Relaxed structures: BaO

In BaO, every Ba atom was replaced by Sr or Cd. Each began in the structure of BaO, and the atoms and the lattice relaxed within its symmetry.

SrO (Fm-3m), held on the lattice of BaO, relaxed in r2SCAN (our DFT code):
{"group": "Fm-3m", "cell": {"a": 5.544}, "sites": [["O", "4b", 0, 0, 0.5], ["Sr", "4a", 0, 0, 0]]}

SrO (Fm-3m), held on the lattice of BaO, relaxed in PBEsol (VASP):
{"group": "Fm-3m", "cell": {"a": 5.489}, "sites": [["O", "4b", 0, 0, 0.5], ["Sr", "4a", 0, 0, 0]]}

SrO (Fm-3m), held on the lattice of BaO, relaxed in LDA (GPAW):
{"group": "Fm-3m", "cell": {"a": 5.465}, "sites": [["O", "4b", 0, 0, 0.5], ["Sr", "4a", 0, 0, 0]]}
